Relaxed structures: Hf4IrCo3

One point defect at a time was put into Hf4IrCo3: Co vacancy (site 1 of 2); Co-on-Ir antisite. The perfect cell has 32 atoms. Its lattice was held, and the atoms relaxed.

Hf4IrCo3 (R-3m), spin-polarized, relaxed in r2SCAN:
{"group": "R-3m", "cell": {"a": 4.523, "c": 22.2}, "sites": [["Co", "3a", 0, 0, 0], ["Co", "6c", 0, 0, 0.2503], ["Hf", "6c", 0, 0, 0.1231], ["Hf", "6c", 0, 0, 0.373], ["Ir", "3b", 0, 0, 0.5]]}

Hf4IrCo3 (R-3m), spin-polarized, relaxed in PBEsol:
{"group": "R-3m", "cell": {"a": 4.461, "c": 21.826}, "sites": [["Co", "3a", 0, 0, 0], ["Co", "6c", 0, 0, 0.2494], ["Hf", "6c", 0, 0, 0.1223], ["Hf", "6c", 0, 0, 0.3724], ["Ir", "3b", 0, 0, 0.5]]}

A neutral Co vacancy (site 1 of 2) in Hf4IrCo3 (R-3m), 32-atom cell, spin-polarized, relaxed in r2SCAN:
{"group": "R-3m", "cell": {"a": 9.045, "c": 22.2}, "sites": [["Co", "6c", 0, 0, 0.2503], ["Co", "9e", 0, 0.5, 0], ["Co", "18h", 0.0026, 0.5013, 0.2496], ["Hf", "6c", 0, 0, 0.1203], ["Hf", "6c", 0, 0, 0.3725], ["Hf", "18h", 0.002, 0.501, 0.877], ["Hf", "18h", 0.0054, 0.5027, 0.6278], ["Ir", "3b", 0, 0, 0.5], ["Ir", "9d", 0, 0.5, 0.5]]}

A neutral Co vacancy (site 1 of 2) in Hf4IrCo3 (R-3m), 32-atom cell, spin-polarized, relaxed in PBEsol:
{"group": "R-3m", "cell": {"a": 8.923, "c": 21.826}, "sites": [["Co", "6c", 0, 0, 0.2496], ["Co", "9e", 0, 0.5, 0], ["Co", "18h", 0.0027, 0.5013, 0.2489], ["Hf", "6c", 0, 0, 0.1199], ["Hf", "6c", 0, 0, 0.372], ["Hf", "18h", 0.0017, 0.5009, 0.8778], ["Hf", "18h", 0.0042, 0.5021, 0.6283], ["Ir", "3b", 0, 0, 0.5], ["Ir", "9d", 0, 0.5, 0.5]]}

A neutral Co-on-Ir antisite in Hf4IrCo3 (R-3m), 32-atom cell, spin-polarized, relaxed in r2SCAN (doubtful: the result may have an error that comes from the set-up or the analysis):
{"group": "R-3m", "cell": {"a": 9.045, "c": 22.2}, "sites": [["Co", "3a", 0, 0, 0], ["Co", "3b", 0, 0, 0.5], ["Co", "6c", 0, 0, 0.2497], ["Co", "9d", 0, 0.5, 0.5], ["Co", "18h", 0.0002, 0.5001, 0.7501], ["Hf", "6c", 0, 0, 0.1254], ["Hf", "6c", 0, 0, 0.3765], ["Hf", "18h", 0.0011, 0.5005, 0.8732], ["Hf", "18h", 0.0039, 0.502, 0.6236], ["Ir", "9e", 0, 0.5, 0]]}

A neutral Co-on-Ir antisite in Hf4IrCo3 (R-3m), 32-atom cell, spin-polarized, relaxed in PBEsol (doubtful: the result may have an error that comes from the set-up or the analysis):
{"group": "R-3m", "cell": {"a": 8.923, "c": 21.826}, "sites": [["Co", "3a", 0, 0, 0], ["Co", "3b", 0, 0, 0.5], ["Co", "6c", 0, 0, 0.2502], ["Co", "9d", 0, 0.5, 0.5], ["Co", "18h", 0.0006, 0.5003, 0.2503], ["Hf", "6c", 0, 0, 0.1254], ["Hf", "6c", 0, 0, 0.3772], ["Hf", "18h", 0.0012, 0.5006, 0.8726], ["Hf", "18h", 0.0055, 0.5028, 0.6232], ["Ir", "9e", 0, 0.5, 0]]}
